Relaxed structures: ScCoAl5

In ScCoAl5, one Co atom in 4 was replaced by Mn, Fe or Au. All runs used one cell of 28 atoms, in which the atoms and the lattice relaxed.

ScCoAl5 (P4/mmm), relaxed in PBEsol (our DFT code):
{"group": "P4/mmm", "cell": {"a": 4.087, "c": 6.628}, "sites": [["Al", "1c", 0.5, 0.5, 0], ["Al", "4i", 0, 0.5, 0.305], ["Co", "1b", 0, 0, 0.5], ["Sc", "1a", 0, 0, 0]]}

ScCoAl5 (P4/mmm), relaxed in TM (VASP):
{"group": "P4/mmm", "cell": {"a": 4.082, "c": 6.618}, "sites": [["Al", "1c", 0.5, 0.5, 0], ["Al", "4i", 0, 0.5, 0.3051], ["Co", "1b", 0, 0, 0.5], ["Sc", "1a", 0, 0, 0]]}

ScCoAl5 (P4/mmm), relaxed in HSE06 (our DFT code):
{"group": "P4/mmm", "cell": {"a": 4.093, "c": 6.642}, "sites": [["Al", "1c", 0.5, 0.5, 0], ["Al", "4i", 0, 0.5, 0.3067], ["Co", "1b", 0, 0, 0.5], ["Sc", "1a", 0, 0, 0]]}

Mn substituting for Co in ScCoAl5 (P4/mmm), 1 in 4, relaxed in r2SCAN (our DFT code):
{"group": "I4/mmm", "cell": {"a": 8.233, "c": 13.273}, "sites": [["Al", "8f", 0.25, 0.25, 0.25], ["Al", "16n", 0, 0.2497, 0.097], ["Al", "16n", 0, 0.251, 0.4028], ["Co", "2b", 0, 0, 0.5], ["Co", "4c", 0, 0.5, 0], ["Mn", "2a", 0, 0, 0], ["Sc", "4d", 0, 0.5, 0.25], ["Sc", "4e", 0, 0, 0.2498]]}

Mn substituting for Co in ScCoAl5 (P4/mmm), 1 in 4, relaxed in PBEsol (our DFT code):
{"group": "I4/mmm", "cell": {"a": 8.196, "c": 13.279}, "sites": [["Al", "8f", 0.25, 0.25, 0.25], ["Al", "16n", 0, 0.2498, 0.0973], ["Al", "16n", 0, 0.2509, 0.4025], ["Co", "2b", 0, 0, 0.5], ["Co", "4c", 0, 0.5, 0], ["Mn", "2a", 0, 0, 0], ["Sc", "4d", 0, 0.5, 0.25], ["Sc", "4e", 0, 0, 0.2499]]}

Mn substituting for Co in ScCoAl5 (P4/mmm), 1 in 4, relaxed in TM (VASP):
{"group": "I4/mmm", "cell": {"a": 8.187, "c": 13.258}, "sites": [["Al", "8f", 0.25, 0.25, 0.25], ["Al", "16n", 0, 0.25, 0.0973], ["Al", "16n", 0, 0.2509, 0.4026], ["Co", "2b", 0, 0, 0.5], ["Co", "4c", 0, 0.5, 0], ["Mn", "2a", 0, 0, 0], ["Sc", "4d", 0, 0.5, 0.25], ["Sc", "4e", 0, 0, 0.2498]]}

Mn substituting for Co in ScCoAl5 (P4/mmm), 1 in 4, relaxed in HSE06 (our DFT code):
{"group": "I4/mmm", "cell": {"a": 8.199, "c": 13.337}, "sites": [["Al", "8f", 0.25, 0.25, 0.25], ["Al", "16n", 0, 0.2486, 0.0964], ["Al", "16n", 0, 0.251, 0.4036], ["Co", "2b", 0, 0, 0.5], ["Co", "4c", 0, 0.5, 0], ["Mn", "2a", 0, 0, 0], ["Sc", "4d", 0, 0.5, 0.25], ["Sc", "4e", 0, 0, 0.2514]]}

Fe substituting for Co in ScCoAl5 (P4/mmm), 1 in 4, relaxed in r2SCAN (our DFT code):
{"group": "I4/mmm", "cell": {"a": 8.209, "c": 13.278}, "sites": [["Al", "8f", 0.25, 0.25, 0.25], ["Al", "16n", 0, 0.249, 0.0967], ["Al", "16n", 0, 0.2506, 0.4029], ["Co", "2b", 0, 0, 0.5], ["Co", "4c", 0, 0.5, 0], ["Fe", "2a", 0, 0, 0], ["Sc", "4d", 0, 0.5, 0.25], ["Sc", "4e", 0, 0, 0.2501]]}

Fe substituting for Co in ScCoAl5 (P4/mmm), 1 in 4, relaxed in PBEsol (our DFT code):
{"group": "I4/mmm", "cell": {"a": 8.175, "c": 13.279}, "sites": [["Al", "8f", 0.25, 0.25, 0.25], ["Al", "16n", 0, 0.2491, 0.0971], ["Al", "16n", 0, 0.2505, 0.4026], ["Co", "2b", 0, 0, 0.5], ["Co", "4c", 0, 0.5, 0], ["Fe", "2a", 0, 0, 0], ["Sc", "4d", 0, 0.5, 0.25], ["Sc", "4e", 0, 0, 0.2501]]}

Fe substituting for Co in ScCoAl5 (P4/mmm), 1 in 4, relaxed in TM (VASP):
{"group": "I4/mmm", "cell": {"a": 8.166, "c": 13.256}, "sites": [["Al", "8f", 0.25, 0.25, 0.25], ["Al", "16n", 0, 0.2492, 0.0971], ["Al", "16n", 0, 0.2505, 0.4027], ["Co", "2b", 0, 0, 0.5], ["Co", "4c", 0, 0.5, 0], ["Fe", "2a", 0, 0, 0], ["Sc", "4d", 0, 0.5, 0.25], ["Sc", "4e", 0, 0, 0.25]]}

Fe substituting for Co in ScCoAl5 (P4/mmm), 1 in 4, relaxed in HSE06 (our DFT code):
{"group": "I4/mmm", "cell": {"a": 8.182, "c": 13.321}, "sites": [["Al", "8f", 0.25, 0.25, 0.25], ["Al", "16n", 0, 0.2485, 0.096], ["Al", "16n", 0, 0.2506, 0.4036], ["Co", "2b", 0, 0, 0.5], ["Co", "4c", 0, 0.5, 0], ["Fe", "2a", 0, 0, 0], ["Sc", "4d", 0, 0.5, 0.25], ["Sc", "4e", 0, 0, 0.2502]]}

Au substituting for Co in ScCoAl5 (P4/mmm), 1 in 4, relaxed in r2SCAN (our DFT code):
{"group": "I4/mmm", "cell": {"a": 8.305, "c": 13.297}, "sites": [["Al", "8f", 0.25, 0.25, 0.25], ["Al", "16n", 0, 0.248, 0.4024], ["Al", "16n", 0, 0.2641, 0.1014], ["Au", "2a", 0, 0, 0], ["Co", "2b", 0, 0, 0.5], ["Co", "4c", 0, 0.5, 0], ["Sc", "4d", 0, 0.5, 0.25], ["Sc", "4e", 0, 0, 0.248]]}

Au substituting for Co in ScCoAl5 (P4/mmm), 1 in 4, relaxed in PBEsol (our DFT code):
{"group": "I4/mmm", "cell": {"a": 8.277, "c": 13.28}, "sites": [["Al", "8f", 0.25, 0.25, 0.25], ["Al", "16n", 0, 0.2479, 0.4021], ["Al", "16n", 0, 0.2639, 0.1018], ["Au", "2a", 0, 0, 0], ["Co", "2b", 0, 0, 0.5], ["Co", "4c", 0, 0.5, 0], ["Sc", "4d", 0, 0.5, 0.25], ["Sc", "4e", 0, 0, 0.248]]}

Au substituting for Co in ScCoAl5 (P4/mmm), 1 in 4, relaxed in TM (VASP):
{"group": "I4/mmm", "cell": {"a": 8.264, "c": 13.262}, "sites": [["Al", "8f", 0.25, 0.25, 0.25], ["Al", "16n", 0, 0.2481, 0.4022], ["Al", "16n", 0, 0.2635, 0.1017], ["Au", "2a", 0, 0, 0], ["Co", "2b", 0, 0, 0.5], ["Co", "4c", 0, 0.5, 0], ["Sc", "4d", 0, 0.5, 0.25], ["Sc", "4e", 0, 0, 0.2481]]}

Au substituting for Co in ScCoAl5 (P4/mmm), 1 in 4, relaxed in HSE06 (our DFT code):
{"group": "I4/mmm", "cell": {"a": 8.298, "c": 13.304}, "sites": [["Al", "8f", 0.25, 0.25, 0.25], ["Al", "16n", 0, 0.2477, 0.4028], ["Al", "16n", 0, 0.265, 0.101], ["Au", "2a", 0, 0, 0], ["Co", "2b", 0, 0, 0.5], ["Co", "4c", 0, 0.5, 0], ["Sc", "4d", 0, 0.5, 0.25], ["Sc", "4e", 0, 0, 0.2476]]}
